Crystal record: CaInP (I41md)

CaInP was modelled from BaInAs (I41md; itself made from BaGe2 by substitution) by replacing As by P, then replacing Ba by Ca.

VASP relaxed the cell in PBEsol, with PBE PAW potentials (P, Ca_sv, In_d), a 450 eV cutoff, Gaussian smearing of 0.02 eV. A copy was also relaxed with the machine-learned potential PET-MAD-S 1.6.

Computing times, on virtual CPUs of a shared server
Method | k-points | One run
PBEsol (VASP) | 8×8×8 | 2 min on 1 CPU
PET-MAD-S 1.6 | n/a | under 1 s on 1 CPU
One run is the wall time to compute the 6-atom cell from scratch, at fixed geometry with those k-points, plus any analysis of its bands, orbitals and charges, which differs between methods.

A machine-learned potential finds that this structure, once disturbed, distorts and gains at least 212 meV per atom. The formation energy's elemental references include orthorhombic P.

The crystal is tetragonal (I41md). Its primitive cell in extended XYZ format, in Å:
6
Lattice="0 -4.662 0 -4.662 0 0 2.331 -2.331 -7.0224" pbc="T T T"
P -2.331 -4.662 -1.352
P -2.331 -2.331 -4.864
In 0 -2.331 -5.849
In -2.331 -2.331 -2.338
Ca 0 -4.662 -3.332
Ca -2.331 -4.662 -6.843

Property | PBEsol | PET-MAD-S 1.6
Formation energy (eV/atom) | −0.419 | −0.486
Volume per atom (Å³) | 25.44 | 26.16

It has no band gap in PBEsol.

At 0 K, PET-MAD-S 1.6 finds it unstable, with imaginary vibration at the zone centre (down to 87i cm⁻¹).